Computed properties of TiReS2Se2 (P3m1)

This crystal was derived from MoReS2Se2 (P3m1; itself made from MoS2 by substitution) by replacing Mo by Ti.

PBE+D3(BJ): plane-wave DFT (GPAW), gave the structure
r2SCAN: meta-GGA DFT (VASP), at the PBE+D3(BJ) geometry

Computing times, on virtual CPUs of a shared server
Method | k-points | One run
PBE+D3(BJ) (GPAW) | 12×12×1 | 11 min on 8 CPUs
r2SCAN (VASP) | 12×12×1 | not given
One run is the wall time to compute the 12-atom cell from scratch, at fixed geometry with those k-points, plus any analysis of its bands, orbitals and charges, which differs between methods.

A machine-learned potential finds that this structure, once disturbed, distorts and gains at least 28 meV per atom. The density of states is a broadened average over interpolated bands, and can be 20% or more from the value at the Fermi level itself. The orbitals' densities at the program's own Fermi level add up to more than the PBE+D3(BJ) density of states. Two such values in three are over 10% too low, and some by half. The formation energy's elemental references include the S8 molecule. The spins were started parallel, and another order may lie lower.

The crystal is trigonal (P3m1). Its primitive cell in POSCAR format:
TiReS2Se2
1.0
3.3211 0 0
-1.6606 2.8762 0
0 0 23.788
S Se Ti Re
4 4 2 2
Direct
0.6667 0.3333 0.1888
0 0 0.4433
0.6667 0.3333 0.6866
0 0 0.9362
0 0 0.3111
0.6667 0.3333 0.0569
0 0 0.807
0.6667 0.3333 0.5574
0 0 0.1286
0.6667 0.3333 0.3813
0 0 0.6268
0.6667 0.3333 0.876

Method | Formation energy (eV/atom) | Spin moment per atom (μB) | Volume per atom (Å³) | Density of states within 0.4 eV of E_F (states/eV per atom)
PBE+D3(BJ) | −0.704 | 0.07 | 18.94 | 0.56
r2SCAN | n/a | 0.12 | n/a | 0.45

It has no band gap in PBE+D3(BJ), and the states at the Fermi level are mainly Re d and Ti d.